Relaxed structures: InCrO2

In InCrO2, a fraction x of the Cr atoms was replaced by Ni. Every composition used one cell of 12 atoms with 3 of these sites, and the atoms and the lattice relaxed.

In3Cr2NiO6 (C2/m), spin-polarized, not the ground state, relaxed in PBEsol:
{"group": "C2/m", "cell": {"a": 5.139, "b": 8.889, "c": 6.695, "beta": 104.75}, "sites": [["Cr", "4h", 0, 0.1668, 0.5], ["In", "2a", 0, 0, 0], ["In", "4g", 0, 0.3339, 0], ["Ni", "2d", 0, 0.5, 0.5], ["O", "4i", 0.1084, 0, 0.3459], ["O", "8j", 0.1194, 0.3294, 0.3459]]}

In3Cr2NiO6 (C2/m), spin-polarized, not the ground state, relaxed in r2SCAN+rVV10:
{"group": "C2/m", "cell": {"a": 5.158, "b": 8.926, "c": 6.664, "beta": 104.86}, "sites": [["Cr", "4h", 0, 0.1668, 0.5], ["In", "2a", 0, 0, 0], ["In", "4g", 0, 0.3342, 0], ["Ni", "2d", 0, 0.5, 0.5], ["O", "4i", 0.1069, 0, 0.3433], ["O", "8j", 0.1189, 0.3291, 0.3433]]}

In3Cr2NiO6 (C2/m), spin-polarized, not the ground state, relaxed in HSE06:
{"group": "C2/m", "cell": {"a": 5.235, "b": 9.054, "c": 6.588, "beta": 105.22}, "sites": [["Cr", "4h", 0, 0.1666, 0.5], ["In", "2a", 0, 0, 0], ["In", "4g", 0, 0.3359, 0], ["Ni", "2d", 0, 0.5, 0.5], ["O", "4i", 0.103, 0, 0.3405], ["O", "8j", 0.1195, 0.3281, 0.3412]]}

In3CrNi2O6 (C2/m), spin-polarized, relaxed in PBEsol:
{"group": "C2/m", "cell": {"a": 5.127, "b": 8.86, "c": 6.651, "beta": 104.8}, "sites": [["Cr", "2c", 0, 0, 0.5], ["In", "2b", 0, 0.5, 0], ["In", "4g", 0, 0.1671, 0], ["Ni", "4h", 0, 0.3331, 0.5], ["O", "4i", 0.1201, 0.5, 0.3491], ["O", "8j", 0.1135, 0.1651, 0.3481]]}

In3CrNi2O6 (C2/m), spin-polarized, relaxed in r2SCAN+rVV10:
{"group": "C2/m", "cell": {"a": 5.148, "b": 8.865, "c": 6.619, "beta": 104.7}, "sites": [["Cr", "2c", 0, 0, 0.5], ["In", "2b", 0, 0.5, 0], ["In", "4g", 0, 0.1674, 0], ["Ni", "4h", 0, 0.3327, 0.5], ["O", "4i", 0.1203, 0.5, 0.3466], ["O", "8j", 0.1105, 0.1651, 0.3436]]}

In3CrNi2O6 (C2/m), spin-polarized, relaxed in HSE06:
{"group": "C2/m", "cell": {"a": 5.242, "b": 8.728, "c": 6.604, "beta": 103.26}, "sites": [["Cr", "2c", 0, 0, 0.5], ["In", "2b", 0, 0.5, 0], ["In", "4g", 0, 0.1684, 0], ["Ni", "4h", 0, 0.3333, 0.5], ["O", "4i", 0.1173, 0.5, 0.3545], ["O", "8j", 0.1025, 0.1723, 0.3424]]}

InNiO2 (C2/m), spin-polarized, relaxed in r2SCAN:
{"group": "C2/m", "cell": {"a": 5.138, "b": 2.969, "c": 6.594, "beta": 105.11}, "sites": [["In", "2a", 0, 0, 0], ["Ni", "2d", 0, 0.5, 0.5], ["O", "4i", 0.1163, 0, 0.3481]]}

InNiO2 (C2/m), spin-polarized, relaxed in PBEsol:
{"group": "C2/m", "cell": {"a": 5.12, "b": 2.959, "c": 6.59, "beta": 105.02}, "sites": [["In", "2a", 0, 0, 0], ["Ni", "2d", 0, 0.5, 0.5], ["O", "4i", 0.1176, 0, 0.3527]]}

InNiO2 (C2/m), spin-polarized, relaxed in r2SCAN+rVV10:
{"group": "C2/m", "cell": {"a": 5.118, "b": 2.956, "c": 6.578, "beta": 105.08}, "sites": [["In", "2a", 0, 0, 0], ["Ni", "2d", 0, 0.5, 0.5], ["O", "4i", 0.1162, 0, 0.3477]]}
